Relaxed structures: YAlN2

In YAlN2, every Al atom was replaced by Ga or In. Each began in the structure of YAlN2, and the atoms and the lattice relaxed within its symmetry.

YAlN2 (P3m1), relaxed in AM05 (Quantum ESPRESSO):
{"group": "P3m1", "cell": {"a": 3.468, "c": 5.437}, "sites": [["Al", "1a", 0, 0, 0.9929], ["N", "1a", 0, 0, 0.6507], ["N", "1c", "2/3", "1/3", 0.0821], ["Y", "1c", "2/3", "1/3", 0.5107]]}

YGaN2 (P3m1), relaxed in AM05 (Quantum ESPRESSO):
{"group": "P3m1", "cell": {"a": 3.523, "c": 5.46}, "sites": [["Ga", "1a", 0, 0, 0.9942], ["N", "1a", 0, 0, 0.6431], ["N", "1c", "2/3", "1/3", 0.0877], ["Y", "1c", "2/3", "1/3", 0.5114]]}

YInN2 (P3m1), relaxed in PBEsol (VASP):
{"group": "P3m1", "cell": {"a": 3.709, "c": 5.547}, "sites": [["In", "1a", 0, 0, 0.0042], ["N", "1a", 0, 0, 0.6146], ["N", "1c", "2/3", "1/3", 0.1024], ["Y", "1c", "2/3", "1/3", 0.5152]]}

YInN2 (P3m1), relaxed in AM05 (Quantum ESPRESSO):
{"group": "P3m1", "cell": {"a": 3.706, "c": 5.572}, "sites": [["In", "1a", 0, 0, 0.0032], ["N", "1a", 0, 0, 0.616], ["N", "1c", "2/3", "1/3", 0.1028], ["Y", "1c", "2/3", "1/3", 0.5144]]}

YGaN2 (P3m1), held on the lattice of YAlN2, relaxed in PBEsol (VASP):
{"group": "P3m1", "cell": {"a": 3.459, "c": 5.436}, "sites": [["Ga", "1a", 0, 0, 0.9954], ["N", "1a", 0, 0, 0.6458], ["N", "1c", "2/3", "1/3", 0.0875], ["Y", "1c", "2/3", "1/3", 0.5076]]}

YGaN2 (P3m1), held on the lattice of YAlN2, relaxed in AM05 (Quantum ESPRESSO):
{"group": "P3m1", "cell": {"a": 3.468, "c": 5.437}, "sites": [["Ga", "1a", 0, 0, 0.9953], ["N", "1a", 0, 0, 0.6451], ["N", "1c", "2/3", "1/3", 0.0875], ["Y", "1c", "2/3", "1/3", 0.5085]]}
